Relaxed structures: Ba2CoReO6

In Ba2CoReO6, one Co atom in 4 was replaced by Fe or Cd. All runs used one cell of 40 atoms, in which the atoms and the lattice relaxed.

Fe substituting for Co in Ba2CoReO6 (Fm-3m), 1 in 4, spin-polarized, not the ground state, relaxed in r2SCAN (doubtful):
{"group": "Pm-3m", "cell": {"a": 8.064}, "sites": [["Ba", "8g", 0.2487, 0.2487, 0.2487], ["Co", "3c", 0, 0.5, 0.5], ["Fe", "1a", 0, 0, 0], ["O", "6e", 0, 0, 0.2561], ["O", "6f", 0.2652, 0.5, 0.5], ["O", "12h", 0, 0.2388, 0.5], ["Re", "1b", 0.5, 0.5, 0.5], ["Re", "3d", 0, 0, 0.5]]}

Fe substituting for Co in Ba2CoReO6 (Fm-3m), 1 in 4, spin-polarized, not the ground state, relaxed in PBEsol:
{"group": "Pm-3m", "cell": {"a": 7.999}, "sites": [["Ba", "8g", 0.2507, 0.2507, 0.2507], ["Co", "3c", 0, 0.5, 0.5], ["Fe", "1a", 0, 0, 0], ["O", "6e", 0, 0, 0.259], ["O", "6f", 0.2611, 0.5, 0.5], ["O", "12h", 0, 0.2393, 0.5], ["Re", "1b", 0.5, 0.5, 0.5], ["Re", "3d", 0, 0, 0.5]]}

Fe substituting for Co in Ba2CoReO6 (Fm-3m), 1 in 4, spin-polarized, not the ground state, relaxed in r2SCAN+rVV10 (doubtful):
{"group": "Pm-3m", "cell": {"a": 8.032}, "sites": [["Ba", "8g", 0.2487, 0.2487, 0.2487], ["Co", "3c", 0, 0.5, 0.5], ["Fe", "1a", 0, 0, 0], ["O", "6e", 0, 0, 0.2554], ["O", "6f", 0.2645, 0.5, 0.5], ["O", "12h", 0, 0.2398, 0.5], ["Re", "1b", 0.5, 0.5, 0.5], ["Re", "3d", 0, 0, 0.5]]}

Cd substituting for Co in Ba2CoReO6 (Fm-3m), 1 in 4, spin-polarized, not the ground state, relaxed in r2SCAN:
{"group": "Pm-3m", "cell": {"a": 8.147}, "sites": [["Ba", "8g", 0.2532, 0.2532, 0.2532], ["Cd", "1a", 0, 0, 0], ["Co", "3c", 0, 0.5, 0.5], ["O", "6e", 0, 0, 0.2692], ["O", "6f", 0.2636, 0.5, 0.5], ["O", "12h", 0, 0.2358, 0.5], ["Re", "1b", 0.5, 0.5, 0.5], ["Re", "3d", 0, 0, 0.5]]}

Cd substituting for Co in Ba2CoReO6 (Fm-3m), 1 in 4, spin-polarized, not the ground state, relaxed in PBEsol (doubtful):
{"group": "Pm-3m", "cell": {"a": 8.078}, "sites": [["Ba", "8g", 0.2529, 0.2529, 0.2529], ["Cd", "1a", 0, 0, 0], ["Co", "3c", 0, 0.5, 0.5], ["O", "6e", 0, 0, 0.2679], ["O", "6f", 0.2622, 0.5, 0.5], ["O", "12h", 0, 0.2379, 0.5], ["Re", "1b", 0.5, 0.5, 0.5], ["Re", "3d", 0, 0, 0.5]]}

Cd substituting for Co in Ba2CoReO6 (Fm-3m), 1 in 4, spin-polarized, not the ground state, relaxed in r2SCAN+rVV10:
{"group": "Pm-3m", "cell": {"a": 8.112}, "sites": [["Ba", "8g", 0.2531, 0.2531, 0.2531], ["Cd", "1a", 0, 0, 0], ["Co", "3c", 0, 0.5, 0.5], ["O", "6e", 0, 0, 0.2686], ["O", "6f", 0.2627, 0.5, 0.5], ["O", "12h", 0, 0.2367, 0.5], ["Re", "1b", 0.5, 0.5, 0.5], ["Re", "3d", 0, 0, 0.5]]}
